Computed properties of Ca2Rh (I4/mmm)

The starting structure is a calculated one from the Alexandria database (agm003284327).

How was it computed?
Our DFT code relaxed the cell in r2SCAN, with our DFT code's soft PAW datasets, plane waves to 500 eV, Gaussian smearing of 0.1 eV. A copy was also relaxed with PBEsol (our DFT code).

Computing times, on virtual CPUs of a shared AMD EPYC server
Method | k-points | One run
r2SCAN (our DFT code) | 11×11×11 | 37 s on 1 CPU
PBEsol (our DFT code) | 11×11×11 | 20 s on 1 CPU
SCAN (VASP) | 11×11×11 | not given
TM (VASP) | 11×11×11 | not given
HSE06 (our DFT code) | 9×9×9 | 43 s on 4 CPUs
HISS (our DFT code) | 9×9×9 | 42 s on 4 CPUs
One run is the wall time to compute the 3-atom cell from scratch, at fixed geometry with those k-points, plus any analysis of its bands, orbitals and charges, which differs between methods.

The plasma energy is the unscreened one, from the bands' slopes on the Fermi surface, which was sampled on a fine grid of its own, and not on the k-mesh. It is not the plasmon's energy, which is shifted by transitions between bands. Among metals that have been measured, Drude fits to optical data mostly come within 10% of such values for simple and noble metals. They are up to about 40% lower for transition metals and their compounds, and lower still for strongly correlated ones. The mean over directions is a root mean square. The resistivity is only the part that phonons cause in a perfect, ordered crystal, by the Boltzmann equation with harmonic phonons and no thermal expansion. In tests, half of 74 compounds measured 1.1 to 2 times r2SCAN's value, or 1.2 to 2.1 times PBEsol's, in part from their defects. A quarter measured more, carbides often several times as much, and a few about a third less than was computed. The mean over directions is the inverse of the mean conductivity, and is near a polycrystal's value.

Where are the atoms?
The crystal is tetragonal (I4/mmm). Its primitive cell in extended XYZ format, in Å:
3
Lattice="-3.4587 0 0 0 3.4587 0 1.7294 -1.7294 -6.7612" pbc="T T T"
Ca -1.729 1.729 -1.648
Ca 0 0 -5.114
Rh 0 0 0

What does the calculation predict?
Property | r2SCAN | PBEsol
Formation energy (eV/atom) | −0.306 | −0.262
Volume per atom (Å³) | 26.96 | 25.94
Resistivity from phonons at 300 K (mean over directions), in μΩ cm | 5.1 | 5.5
Drude plasma energy (mean over directions), in eV | 4.87 | 4.77

It has no band gap in r2SCAN. It has none in HSE06 or HISS either.

What is known of its stability?
At 0 K, r2SCAN finds no imaginary vibration in a supercell of 192 atoms.